Relaxed structures: La3YO6

In La3YO6, a fraction x of the La atoms was replaced by Lu. Every composition used one cell of 10 atoms with 3 of these sites, and the atoms and the lattice relaxed.

La3YO6 (Pm), relaxed in PBEsol:
{"group": "Pm", "cell": {"a": 5.97, "b": 3.854, "c": 6.655, "beta": 90.18}, "sites": [["La", "1a", 0.758, 0, 0.1592], ["La", "1b", 0.2467, 0.5, 0.336], ["La", "1b", 0.7642, 0.5, 0.6719], ["O", "1a", 0.012, 0, 0.5165], ["O", "1a", 0.3429, 0, 0.1536], ["O", "1a", 0.634, 0, 0.831], ["O", "1b", 0.3466, 0.5, 0.679], ["O", "1b", 0.6458, 0.5, 0.3331], ["O", "1b", 0.9892, 0.5, 0.9924], ["Y", "1a", 0.2606, 0, 0.8273]]}

Lu3YO6 (Pm), relaxed in PBEsol:
{"group": "Pm", "cell": {"a": 5.728, "b": 3.576, "c": 6.195, "beta": 90.01}, "sites": [["Lu", "1a", 0.7496, 0, 0.8313], ["Lu", "1b", 0.2484, 0.5, 0.6679], ["Lu", "1b", 0.7461, 0.5, 0.3359], ["O", "1a", 0.357, 0, 0.8297], ["O", "1a", 0.652, 0, 0.1661], ["O", "1a", 0.9979, 0, 0.5038], ["O", "1b", 0.0031, 0.5, 0.9954], ["O", "1b", 0.3562, 0.5, 0.337], ["O", "1b", 0.6461, 0.5, 0.6676], ["Y", "1a", 0.2435, 0, 0.1655]]}
